Relaxed structures: SrAs2O6

In SrAs2O6, one As atom in 6 was replaced by Si, Ge or Sn. All runs used one cell of 27 atoms, in which the atoms and the lattice relaxed.

Si substituting for As in SrAs2O6 (P-31m), 1 in 6, spin-polarized, relaxed in PBEsol (VASP):
{"group": "R32", "cell": {"a": 8.438, "c": 16.315}, "sites": [["As", "6c", 0, 0, 0.1674], ["As", "9e", 0, 0.6724, 0.5], ["O", "18f", 0.0755, 0.87, 0.8972], ["O", "18f", 0.0805, 0.8729, 0.232], ["O", "18f", 0.0808, 0.88, 0.5624], ["Si", "3b", 0, 0, 0.5], ["Sr", "9d", 0, 0.3289, 0]]}

Ge substituting for As in SrAs2O6 (P-31m), 1 in 6, spin-polarized, relaxed in PBEsol (VASP):
{"group": "R32", "cell": {"a": 8.517, "c": 16.298}, "sites": [["As", "6c", 0, 0, 0.1669], ["As", "9e", 0, 0.6674, 0.5], ["Ge", "3b", 0, 0, 0.5], ["O", "18f", 0.0768, 0.8722, 0.2313], ["O", "18f", 0.0779, 0.8665, 0.5657], ["O", "18f", 0.082, 0.8756, 0.8971], ["Sr", "9d", 0, 0.3362, 0]]}

Sn substituting for As in SrAs2O6 (P-31m), 1 in 6, spin-polarized, relaxed in PBEsol (VASP):
{"group": "R32", "cell": {"a": 8.656, "c": 16.186}, "sites": [["As", "6c", 0, 0, 0.1676], ["As", "9e", 0, 0.6573, 0.5], ["O", "18f", 0.0691, 0.8691, 0.2321], ["O", "18f", 0.0772, 0.8495, 0.5688], ["O", "18f", 0.0912, 0.8848, 0.8961], ["Sn", "3b", 0, 0, 0.5], ["Sr", "9d", 0, 0.3413, 0]]}
